Relaxed structures: Si3CSn2

Films of Si3CSn2 were cut with (010) or (100) faces. Each has the bulk's composition, and bare surfaces. Indices refer to the conventional cell of the ordered crystal (Imm2). The in-plane lattice was held at the bulk's, and all atoms relaxed.

Si3CSn2 (Imm2), relaxed in AM05 (SIESTA):
{"group": "Imm2", "cell": {"a": 3.759, "b": 11.828, "c": 5.521}, "sites": [["C", "2a", 0, 0, 0.4649], ["Si", "2b", 0, 0.5, 0.8021], ["Si", "4d", 0, 0.3487, 0.5264], ["Sn", "4d", 0, 0.1479, 0.7151]]}

The (010) surface of Si3CSn2 (Imm2), 11.8 Å film, relaxed in AM05 (SIESTA):
12
Lattice="5.5211 0 0 0 3.7594 0 0 0 22.4577" pbc="T T F"
Si 2.482 0 6.086
Sn 3.964 1.88 7.016
Si 1.202 0 8.136
C 0.287 1.88 8.245
Si 2.744 0 9.933
Sn 4.504 1.88 10.109
Sn 1.743 0 12.349
Si 5.504 1.88 12.524
C 3.047 0 14.213
Si 3.963 1.88 14.322
Sn 1.204 0 15.442
Si 5.243 1.88 16.372

The (100) surface of Si3CSn2 (Imm2), 11.2 Å film, relaxed in PBEsol (GPAW):
36
Lattice="5.4916 0 0 0 11.7851 0 0 0 22.3116" pbc="T T F"
Si 5.411 1.634 6.085
Si 5.411 10.151 6.085
Sn 4.562 4.021 6.849
Sn 4.562 7.764 6.849
C 0.023 5.893 7.028
Si 4.237 0 7.321
Si 2.448 4.068 8.229
Si 2.448 7.718 8.229
Sn 1.451 1.686 8.263
Sn 1.451 10.099 8.263
C 2.892 0 8.642
Si 1.02 5.893 8.552
Sn 4.285 4.103 10.113
Sn 4.285 7.683 10.113
Si 5.34 1.759 10.281
C 0.105 5.893 10.253
Si 5.34 10.026 10.281
Si 3.764 0 10.378
Si 1.018 5.893 11.934
Si 2.594 4.134 12.03
Si 2.594 7.651 12.03
C 2.851 0 12.058
Sn 1.539 1.79 12.199
Sn 1.539 9.995 12.199
C 0.146 5.893 13.67
Si 3.766 0 13.76
Sn 4.197 4.207 14.049
Sn 4.197 7.578 14.049
Si 5.194 1.825 14.083
Si 5.194 9.96 14.083
Si 1.491 5.893 14.991
C 2.769 0 15.284
Sn 1.816 1.872 15.462
Sn 1.816 9.913 15.462
Si 2.665 4.258 16.227
Si 2.665 7.527 16.227

The (100) surface of Si3CSn2 (Imm2), 11.2 Å film, relaxed in AM05 (SIESTA):
36
Lattice="5.5211 0 0 0 11.8274 0 0 0 22.3116" pbc="T T F"
Si 5.437 1.641 6.052
Si 5.437 10.186 6.052
Sn 4.58 4.035 6.831
Sn 4.58 7.792 6.831
C 0.064 5.914 6.962
Si 4.267 0 7.303
Sn 1.454 1.694 8.238
Si 2.46 4.086 8.219
Si 2.46 7.741 8.219
Sn 1.454 10.133 8.238
Si 1.02 5.914 8.534
C 2.907 0 8.628
Sn 4.3 4.114 10.11
Sn 4.3 7.713 10.11
C 0.106 5.914 10.248
Si 5.369 1.764 10.269
Si 5.369 10.064 10.269
Si 3.788 0 10.372
Si 1.028 5.914 11.939
Si 2.609 4.15 12.043
Si 2.609 7.678 12.043
C 2.866 0 12.064
Sn 1.54 1.799 12.201
Sn 1.54 10.028 12.201
C 0.146 5.914 13.684
Si 3.781 0 13.777
Si 5.22 1.828 14.093
Sn 4.214 4.22 14.073
Sn 4.214 7.608 14.073
Si 5.22 10 14.093
Si 1.506 5.914 15.008
C 2.825 0 15.35
Sn 1.819 1.878 15.481
Sn 1.819 9.949 15.481
Si 2.676 4.273 16.26
Si 2.676 7.555 16.26
